Relaxed structures: Tl2PdCl4

In Tl2PdCl4, one Tl atom in 8 was replaced by Zn, Cd or Pb. All runs used one cell of 28 atoms, in which the atoms and the lattice relaxed.

Tl2PdCl4 (P4/mmm), relaxed in PBE (VASP):
{"group": "P4/mmm", "cell": {"a": 7.255, "c": 4.326}, "sites": [["Cl", "4j", 0.2265, 0.2265, 0], ["Pd", "1a", 0, 0, 0], ["Tl", "2e", 0, 0.5, 0.5]]}

Zn substituting for Tl in Tl2PdCl4 (P4/mmm), 1 in 8, relaxed in PBE (VASP):
28
Lattice="-7.1907 7.4457 -0.5077 -6.8993 -7.1718 -0.1521 7.4437 -0.3389 9.208" pbc="T T T"
Cl -12.472 -1.131 -0.258
Pd -7.011 -7.033 -0.145
Cl -5.319 -5.391 -0.066
Cl -5.867 -1.404 -0.12
Pd -7.46 0.321 -0.019
Cl -9.138 1.982 -0.023
Cl -9.219 -1.164 0.463
Zn -10.958 0.512 0.712
Tl -3.709 0.061 1.686
Tl -7.167 -3.493 1.971
Tl -7.033 3.65 2.016
Cl -4.452 -6.22 3.317
Cl -5.048 5.227 3.91
Pd 0.647 -0.424 4.231
Cl -8.258 1.587 4.229
Cl -4.987 1.617 4.219
Cl -4.951 -1.75 4.332
Pd -6.613 -0.081 4.31
Cl -0.849 1.414 4.299
Cl -8.254 -1.757 4.413
Cl -1.129 -1.865 4.775
Tl -3.08 0.061 6.148
Tl 3.739 -0.321 6.617
Tl 0.236 3.634 6.569
Tl 0.487 -3.87 6.671
Cl 1.711 1.529 8.815
Cl 5.652 1.427 8.982
Cl 5.748 -1.931 9.085

Cd substituting for Tl in Tl2PdCl4 (P4/mmm), 1 in 8, relaxed in PBE (VASP):
28
Lattice="-6.9837 7.393 0.0929 -6.9837 -7.393 0.0929 6.8721 0 8.4882" pbc="T T T"
Cl -8.744 -1.414 0.323
Pd -6.74 7.269 0.392
Cl -5.205 5.477 0.568
Cl -11.894 1.299 0.92
Tl -3.535 0.081 2.207
Tl -7.262 3.645 2.241
Tl -6.793 -3.748 2.266
Cd -10.519 -0.546 2.3
Cl -9.144 1.299 3.679
Cl -8.849 -1.916 3.938
Cl 1.673 -1.414 4.091
Pd -7.314 -0.124 4.115
Pd -0.081 0.146 4.333
Cl -5.514 -1.606 4.396
Cl -1.67 -1.604 4.392
Cl -5.838 1.691 4.442
Cl -1.799 1.744 4.415
Cl 1.491 1.873 4.442
Tl 3.471 0.134 6.428
Tl -0.099 -3.452 6.451
Tl -3.669 0.134 6.473
Tl -0.099 3.727 6.451
Cl 1.471 -1.604 8.51
Cl 5.315 -1.606 8.505
Cl 1.601 1.744 8.487
Cl -1.69 1.873 8.46
Cl -1.344 -5.702 8.553
Pd -0.117 0.146 8.569

Pb substituting for Tl in Tl2PdCl4 (P4/mmm), 1 in 8, relaxed in PBE (VASP):
{"group": "Fmmm", "cell": {"a": 14.174, "b": 14.567, "c": 17.052}, "sites": [["Cl", "32p", 0.1247, 0.1124, 0.3871], ["Cl", "32p", 0.1391, 0.1144, 0.1274], ["Pb", "4b", 0, 0, 0.5], ["Pd", "16n", 0.2439, 0, 0.3802], ["Tl", "4a", 0, 0, 0], ["Tl", "8e", 0.25, 0.25, 0], ["Tl", "8f", 0.25, 0.25, 0.25], ["Tl", "8i", 0, 0, 0.2461]]}
